Relaxed structures: Al2PSb

One point defect at a time was put into Al2PSb: Sb-on-Al antisite (next to 3 P and 1 Sb); Al vacancy (next to 1 P and 3 Sb); P vacancy. The perfect cell has 28 atoms. Its lattice was held, and the atoms relaxed.

A neutral Sb-on-Al antisite (next to 3 P and 1 Sb) in Al2PSb (R3m), 28-atom cell, relaxed in PBE (GPAW):
{"group": "R3", "cell": {"a": 10.952, "c": 20.392}, "sites": [["Al", "3a", 0, 0, 0.4909], ["Al", "9b", 0.0371, 0.8083, 0.6751], ["Al", "9b", 0.0496, 0.8048, 0.1568], ["Al", "9b", 0.1389, 0.4243, 0.4925], ["Al", "9b", 0.144, 0.4375, 0.0058], ["P", "3a", 0, 0, 0.3742], ["P", "9b", 0.0564, 0.7842, 0.0411], ["P", "9b", 0.1383, 0.4317, 0.3753], ["Sb", "3a", 0, 0, 0.0158], ["Sb", "3a", 0, 0, 0.8738], ["Sb", "9b", 0.0482, 0.8121, 0.5445], ["Sb", "9b", 0.1461, 0.4325, 0.874]]}

A neutral Al vacancy (next to 1 P and 3 Sb) in Al2PSb (R3m), 28-atom cell, spin-polarized, relaxed in PBE (GPAW):
{"group": "R3", "cell": {"a": 10.952, "c": 20.392}, "sites": [["Al", "3a", 0, 0, 0.1515], ["Al", "9b", 0.0478, 0.812, 0.8171], ["Al", "9b", 0.0595, 0.8108, 0.3003], ["Al", "9b", 0.1447, 0.4156, 0.6351], ["Al", "9b", 0.1507, 0.4382, 0.151], ["P", "3a", 0, 0, 0.5223], ["P", "9b", 0.0484, 0.8081, 0.183], ["P", "9b", 0.142, 0.4251, 0.5181], ["Sb", "3a", 0, 0, 0.0188], ["Sb", "9b", 0.0347, 0.8416, 0.6845], ["Sb", "9b", 0.1469, 0.4217, 0.0184]]}

A neutral P vacancy in Al2PSb (R3m), 28-atom cell, spin-polarized, relaxed in PBE (GPAW) (doubtful):
{"group": "R3", "cell": {"a": 10.952, "c": 20.392}, "sites": [["Al", "3a", 0, 0, 0.1551], ["Al", "3a", 0, 0, 0.5425], ["Al", "9b", 0.0414, 0.8106, 0.8179], ["Al", "9b", 0.0536, 0.8107, 0.3042], ["Al", "9b", 0.1376, 0.4188, 0.1611], ["Al", "9b", 0.1426, 0.4213, 0.6377], ["P", "9b", 0.0389, 0.8068, 0.187], ["P", "9b", 0.1414, 0.4344, 0.5209], ["Sb", "3a", 0, 0, 0.0232], ["Sb", "9b", 0.0372, 0.8374, 0.682], ["Sb", "9b", 0.1465, 0.4252, 0.0265]]}
